Trigonal RbNbCl6 from first principles

The starting structure is a calculated one from the Alexandria database (agm003767128).

Method
Structure relaxed by HSE06 in our DFT code. Relaxed separately: r2SCAN (our DFT code), the machine-learned potential PET-MAD-S 1.6 and PBEsol (our DFT code).

Computing times, on virtual CPUs of a shared AMD EPYC server
Method | k-points | One run
HSE06 (our DFT code) | 4×4×4 | 36 s on 2 CPUs
PBEsol (our DFT code) | 4×4×4 | 14 s on 1 CPU
r2SCAN (our DFT code) | 4×4×4 | 19 s on 1 CPU
MS-B86bl (VASP) | 4×4×4 | not given
r2SCAN+SOC (our DFT code) | 4×4×4 | 47 s on 2 CPUs
revPBE0+SOC (our DFT code) | 2×2×2 | 88 s on 2 CPUs
PET-MAD-S 1.6 | n/a | under 1 s on 1 CPU
One run is the wall time to compute the 8-atom cell from scratch, at fixed geometry with those k-points, plus any analysis of its bands, orbitals and charges, which differs between methods. Semilocal runs correct the energies, forces and stresses of revPBE0+SOC (our DFT code) for a coarse k-mesh, and a single run's time leaves them out.

Structure
The crystal is trigonal (R-3m). Its primitive cell in fractional coordinates:
a, b, c = 6.475, 6.475, 6.475 Å; α, β, γ = 101.31°, 101.31°, 101.31°
Cl 0.767 0.4357 0.767
Cl 0.233 0.5643 0.233
Cl 0.767 0.767 0.4357
Cl 0.233 0.233 0.5643
Cl 0.4357 0.767 0.767
Cl 0.5643 0.233 0.233
Rb 0 0 0
Nb 0.5 0.5 0.5

Properties
Property | Method and value
Formation energy (eV/atom) | HSE06 gives −1.599, r2SCAN gives −1.750, PET-MAD-S 1.6 gives −1.754, PBEsol gives −1.545
Bulk modulus (GPa) | PET-MAD-S 1.6 gives 13, PBEsol gives 9
Mean electronic permittivity | PBEsol gives 3.55
Shear modulus (GPa) | PET-MAD-S 1.6 gives 5, PBEsol gives 4

Stability
At 0 K, PBEsol finds a vibration that is very soft or unstable.